Computed properties of TiMoRuCo (Pmmm)

TiMoRuCo was built from NbMoRuCo (Pmmm; itself made from NbRu3 by substitution) by replacing Nb by Ti.

The geometry is from PBEsol (VASP, 450 eV cutoff) under symmetry constraints. Values from the machine-learned potential PET-OMat-S and PBE (Quantum ESPRESSO) follow a separate relaxation.

Computing times, on virtual CPUs of a shared server
Method | k-points | One run
PBEsol (VASP) | 10×11×10 | not given
PBE (Quantum ESPRESSO) | 10×11×10 | 67 s on 8 CPUs
TPSS (Quantum ESPRESSO) | 10×11×10 | 3.7 min on 8 CPUs
PET-OMat-S | n/a | under 1 s on 1 CPU
One run is the wall time to compute the 4-atom cell from scratch, at fixed geometry with those k-points, plus any analysis of its bands, orbitals and charges, which differs between methods.

A machine-learned potential finds that this structure, once disturbed, distorts and gains at least 28 meV per atom. The density of states is a broadened average over interpolated bands, and can be 20% or more from the value at the Fermi level itself. The properties listed below are for a state with no moment on Co. The Fermi velocity is from interpolated bands, which at times puts it 10 to 20% too low.

The crystal is orthorhombic (Pmmm). Its primitive cell in POSCAR format:
TiMoRuCo
1.0
3.9481 0 0
0 0 -3.4594
0 3.9479 0
Co Ti Mo Ru
1 1 1 1
Direct
0.5 0.5 0
0 0 0
0.5 0 0.5
0 0.5 0.5

At 0 K, PET-OMat-S finds it unstable, with imaginary vibration in a supercell of 64 atoms (down to 132i cm⁻¹).

Property | PBEsol | PET-OMat-S | PBE
Formation energy (eV/atom) | −0.123 | −0.120 | −0.101
Volume per atom (Å³) | 13.48 | 14.02 | 13.96
Bulk modulus (GPa) | n/a | 199 | n/a
Density of states at E_F (states/eV per atom) | 1.23 | n/a | 1.31
Mean Fermi velocity (10⁵ m/s) | 3.7 | n/a | 3.5

It has no band gap in PBEsol.